Relaxed structures: Pd4GeSi

In Pd4GeSi, every Pd atom was replaced by Ni or Pt. Each began in the structure of Pd4GeSi, and the atoms and the lattice relaxed within its symmetry.

Ni4GeSi (P-6), relaxed in PBEsol (VASP):
{"group": "P-6", "cell": {"a": 6.436, "c": 5.59}, "sites": [["Ge", "1f", "2/3", "1/3", 0.5], ["Ge", "2h", "1/3", "2/3", 0.2509], ["Ni", "3j", 0.0352, 0.7104, 0], ["Ni", "3k", 0.0387, 0.7187, 0.5], ["Ni", "6l", 0.3769, 0.0464, 0.2438], ["Si", "1e", "2/3", "1/3", 0], ["Si", "2g", 0, 0, 0.2472]]}

Ni4GeSi (P-6), held on the lattice of Pd4GeSi, relaxed in PBEsol (VASP):
{"group": "P-6", "cell": {"a": 6.564, "c": 6.917}, "sites": [["Ge", "1f", "2/3", "1/3", 0.5], ["Ge", "2h", "1/3", "2/3", 0.212], ["Ni", "3j", 0.0361, 0.7363, 0], ["Ni", "3k", 0.2394, 0.233, 0.5], ["Ni", "6l", 0.4019, 0.0672, 0.2283], ["Si", "1e", "2/3", "1/3", 0], ["Si", "2g", 0, 0, 0.2368]]}
